Relaxed structures: W3Mo2

Films of W3Mo2 with (010) faces were cut to different thicknesses. Each has the bulk's composition, and bare surfaces. Indices refer to the conventional cell of the ordered crystal (Fmmm). On the cubic axes of the simpler crystal in which Mo and W aren't told apart, (010) is of the type {110}. The in-plane lattice was held at the bulk's, and all atoms relaxed.

The (010) surface of W3Mo2 (Fmmm), 4.4 Å film, relaxed in PBEsol (Quantum ESPRESSO):
10
Lattice="11.2327 -0.0002 0 -0.4395 3.1113 0 0 0 15.2244" pbc="T T F"
W -0.22 1.556 6.544
W 2.155 0.304 6.583
Mo 6.639 0.938 6.643
Mo 4.154 2.173 6.643
W 8.639 2.807 6.583
Mo 4.374 0.618 8.582
W 8.858 1.251 8.641
W 1.935 1.86 8.641
Mo 6.419 2.493 8.582
W 0 0 8.681

The (010) surface of W3Mo2 (Fmmm), 6.7 Å film, relaxed in PBEsol (Quantum ESPRESSO):
15
Lattice="11.2327 -0.0002 0 -0.4395 3.1113 0 0 0 17.4488" pbc="T T F"
W 2.212 0.312 6.57
Mo 6.605 0.933 6.593
W -0.22 1.556 6.567
Mo 4.188 2.178 6.593
W 8.581 2.799 6.57
W 0 0 8.724
Mo 4.409 0.623 8.724
W 8.803 1.243 8.724
W 1.991 1.868 8.724
Mo 6.384 2.488 8.724
W 2.212 0.312 10.878
Mo 6.605 0.933 10.856
W -0.22 1.556 10.882
Mo 4.188 2.178 10.856
W 8.581 2.799 10.878

The (010) surface of W3Mo2 (Fmmm), 8.9 Å film, relaxed in PBEsol (Quantum ESPRESSO):
20
Lattice="11.2327 -0.0002 0 -0.4395 3.1113 0 0 0 19.6733" pbc="T T F"
W 2.207 0.312 6.568
Mo 6.612 0.934 6.59
W -0.22 1.556 6.559
Mo 4.181 2.177 6.59
W 8.587 2.8 6.568
W 0 0 8.717
Mo 4.411 0.623 8.719
W 8.803 1.243 8.721
W 1.991 1.868 8.721
Mo 6.383 2.488 8.719
W 2.21 0.312 10.952
Mo 6.602 0.933 10.954
W -0.22 1.556 10.956
Mo 4.191 2.179 10.954
W 8.583 2.799 10.952
W 0 0 13.115
Mo 4.401 0.622 13.083
W 8.806 1.244 13.105
W 1.987 1.867 13.105
Mo 6.393 2.49 13.083
